Monoclinic TiSn3Te7S from first principles

TiSn3Te7S was derived from TiSn3S8 (P2/m; itself made from SnS2 by substitution) by replacing 87.5% of the S by Te in an ordered pattern.

How was it computed?
The DFT code relaxed the cell in rVV10, with the DFT code's soft PAW datasets, plane waves to 420 eV, Gaussian smearing of 0.1 eV.

Computing times, on virtual CPUs of a shared Intel Xeon server
Method | k-points | One run
rVV10 | 5×8×2 | 3.1 min on 2 CPUs
HSE06 | 3×5×1 | 3.6 min on 2 CPUs
HSE12 | 3×5×1 | 3.6 min on 2 CPUs
One run is the wall time to compute the 12-atom cell from scratch, at fixed geometry with those k-points, plus any analysis of its bands, orbitals and charges, which differs between methods.

The formation energy's elemental references include the S8 molecule. The density of states is a broadened average over interpolated bands, and can be 20% or more from the value at the Fermi level itself. The geometry comes from the rVV10 functional, which tends to make lattice constants too large, by up to about 3%.

What does the calculation predict?
Property | rVV10
Formation energy (eV/atom) | −0.298
Volume per atom (Å³) | 31.91
Bulk modulus (GPa) | 27
Density of states within 0.4 eV of E_F (states/eV per atom) | 0.46
Shear modulus (GPa) | 13

It has no band gap in rVV10, and the states at the Fermi level are mainly Te p.

What is known of its stability?
At 0 K, rVV10 finds no imaginary vibration at the zone centre.

Where are the atoms?
The crystal is monoclinic (Pm). Its primitive cell in extended XYZ format, in Å:
12
Lattice="6.2426 0 0.2715 0 4.0511 0 0.6245 0 15.168" pbc="T T T"
Te 4.715 0 8.739
Te 1.841 2.026 9.856
Te 4.68 2.026 5.647
Te 4.864 0 1.499
Te 2.247 2.026 2.814
Te 4.813 2.026 13.15
Te 2.623 0 13.582
S 1.473 0 6.605
Ti 0.401 2.026 7.376
Sn 6.216 0 11.191
Sn 0.173 0 3.942
Sn 0.602 2.026 0.381